Fe2RhCo (Cmcm)

The starting structure is that of CoFe (Pm-3m), with 1/2 of the Co replaced by Rh in one ordered arrangement.

PBE: plane-wave DFT (VASP), gave the structure
MACE-MPA-0: machine-learned potential, relaxed for itself

Computing times, on virtual CPUs of a shared server
Method | k-points | One run
PBE (VASP) | 8×8×9 | 2.6 min on 6 CPUs
MACE-MPA-0 | n/a | under 1 s on 1 CPU
One run is the wall time to compute the 8-atom cell from scratch, at fixed geometry with those k-points, plus any analysis of its bands, orbitals and charges, which differs between methods.

The density of states is a broadened average over interpolated bands, and can be 20% or more from the value at the Fermi level itself. The spins were started parallel, and another order may lie lower.

The crystal is orthorhombic (Cmcm). Its primitive cell in extended XYZ format, in Å:
8
Lattice="2.9317 -4.155 0 2.9317 4.155 0 0 0 4.126" pbc="T T T"
Fe 1.543 -1.023 3.094
Fe 4.32 -1.023 3.094
Fe 4.32 1.023 1.031
Fe 1.543 1.023 1.031
Co 2.932 -1.069 1.031
Co 2.932 1.069 3.094
Rh 2.932 3.131 1.031
Rh 2.932 -3.131 3.094

At 0 K, MACE-MPA-0 finds no imaginary vibration in a supercell of 64 atoms.

Property | PBE | MACE-MPA-0
Formation energy (eV/atom) | −0.027 | −0.030
Spin moment per atom (μB) | 2.14 | n/a
Volume per atom (Å³) | 12.56 | 12.73
Bulk modulus (GPa) | n/a | 207
Density of states at E_F (states/eV per atom) | 0.91 | n/a

It has no band gap in PBE, and the states at the Fermi level are mainly Fe d.